Relaxed structures: Zr3PdAl3Ge2

In Zr3PdAl3Ge2, one Ge atom in 6 was replaced by Si or Zn. All runs used one cell of 27 atoms, in which the atoms and the lattice relaxed.

Zr3PdAl3Ge2 (P31m), relaxed in r2SCAN (VASP):
{"group": "P31m", "cell": {"a": 6.822, "c": 3.902}, "sites": [["Al", "3c", 0, 0.7575, 0.4998], ["Ge", "2b", "1/3", "2/3", 0.5], ["Pd", "1a", 0, 0, 0.9998], ["Zr", "3c", 0, 0.409, 0.0003]]}

Zr3PdAl3Ge2 (P31m), relaxed in PBEsol (VASP):
{"group": "P31m", "cell": {"a": 6.772, "c": 3.887}, "sites": [["Al", "3c", 0, 0.2427, 0.5001], ["Ge", "2b", "1/3", "2/3", 0.5001], ["Pd", "1a", 0, 0, 0.0002], ["Zr", "3c", 0, 0.5848, 0.9998]]}

Si substituting for Ge in Zr3PdAl3Ge2 (P31m), 1 in 6, relaxed in r2SCAN (VASP):
{"group": "R3", "cell": {"a": 11.754, "c": 11.754}, "sites": [["Al", "9b", 0.1604, 0.414, 0.4988], ["Al", "9b", 0.1614, 0.4138, 0.1668], ["Al", "9b", 0.163, 0.4189, 0.8344], ["Ge", "3a", 0, 0, 0.4998], ["Ge", "3a", 0, 0, 0.833], ["Ge", "9b", 0.0017, 0.6669, 0.5001], ["Pd", "9b", 0.0001, 0.3316, 0], ["Si", "3a", 0, 0, 0.1675], ["Zr", "9b", 0.0546, 0.8634, 0.0025], ["Zr", "9b", 0.056, 0.8632, 0.3313], ["Zr", "9b", 0.0574, 0.8627, 0.6661]]}

Si substituting for Ge in Zr3PdAl3Ge2 (P31m), 1 in 6, relaxed in PBEsol (VASP):
{"group": "R3", "cell": {"a": 11.698, "c": 11.67}, "sites": [["Al", "9b", 0.1611, 0.4143, 0.8322], ["Al", "9b", 0.162, 0.414, 0.5], ["Al", "9b", 0.1634, 0.4187, 0.1677], ["Ge", "3a", 0, 0, 0.1664], ["Ge", "3a", 0, 0, 0.833], ["Ge", "9b", 0.0015, 0.6668, 0.8334], ["Pd", "9b", 0.0016, 0.3349, 0], ["Si", "3a", 0, 0, 0.5008], ["Zr", "9b", 0.0536, 0.8623, 0.3356], ["Zr", "9b", 0.0549, 0.8621, 0.6648], ["Zr", "9b", 0.0562, 0.8618, 0.9995]]}

Zn substituting for Ge in Zr3PdAl3Ge2 (P31m), 1 in 6, relaxed in r2SCAN (VASP):
{"group": "R3", "cell": {"a": 11.682, "c": 11.933}, "sites": [["Al", "9b", 0.1588, 0.4128, 0.4995], ["Al", "9b", 0.1606, 0.4133, 0.1688], ["Al", "9b", 0.1639, 0.4199, 0.8317], ["Ge", "3a", 0, 0, 0.503], ["Ge", "3a", 0, 0, 0.8316], ["Ge", "9b", 0.0004, 0.6689, 0.1667], ["Pd", "9b", 0.0042, 0.3357, 0.0001], ["Zn", "3a", 0, 0, 0.1654], ["Zr", "9b", 0.0524, 0.8614, 0.3351], ["Zr", "9b", 0.0531, 0.86, 0.9981], ["Zr", "9b", 0.056, 0.8599, 0.6668]]}

Zn substituting for Ge in Zr3PdAl3Ge2 (P31m), 1 in 6, relaxed in PBEsol (VASP):
{"group": "R3", "cell": {"a": 11.633, "c": 11.837}, "sites": [["Al", "9b", 0.1596, 0.4132, 0.8328], ["Al", "9b", 0.1612, 0.4137, 0.5021], ["Al", "9b", 0.1646, 0.4206, 0.1651], ["Ge", "3a", 0, 0, 0.1649], ["Ge", "3a", 0, 0, 0.836], ["Ge", "9b", 0.0003, 0.6689, 0.5], ["Pd", "9b", 0.0039, 0.3354, 0.3334], ["Zn", "3a", 0, 0, 0.4992], ["Zr", "9b", 0.0524, 0.861, 0.6686], ["Zr", "9b", 0.0531, 0.86, 0.3313], ["Zr", "9b", 0.0555, 0.8597, 0.0001]]}
